Relaxed structures: AuSn

Biaxial strain was applied to AuSn in the (11-20) plane. Positive strain is tensile. The atoms and the rest of the lattice relaxed, so that the only stress is the imposed one.

AuSn (P63/mmc), -1.5% biaxial strain in the (11-20) plane, relaxed in PBEsol:
{"group": "Cmcm", "cell": {"a": 4.412, "b": 7.397, "c": 5.451}, "sites": [["Au", "4a", 0, 0, 0], ["Sn", "4c", 0, 0.3377, 0.75]]}

AuSn (P63/mmc), -3% biaxial strain in the (11-20) plane, relaxed in PBEsol:
{"group": "Cmcm", "cell": {"a": 4.495, "b": 7.285, "c": 5.368}, "sites": [["Au", "4a", 0, 0, 0], ["Sn", "4c", 0, 0.3432, 0.75]]}

AuSn (P63/mmc), -4.5% biaxial strain in the (11-20) plane, relaxed in PBEsol:
{"group": "Cmcm", "cell": {"a": 4.591, "b": 7.172, "c": 5.285}, "sites": [["Au", "4a", 0, 0, 0], ["Sn", "4c", 0, 0.3489, 0.75]]}

AuSn (P63/mmc), -4.5% biaxial strain in the (11-20) plane, other dimensions held, relaxed in PBEsol:
{"group": "Cmcm", "cell": {"a": 4.336, "b": 7.172, "c": 5.285}, "sites": [["Au", "4a", 0, 0, 0], ["Sn", "4c", 0, 0.3405, 0.75]]}
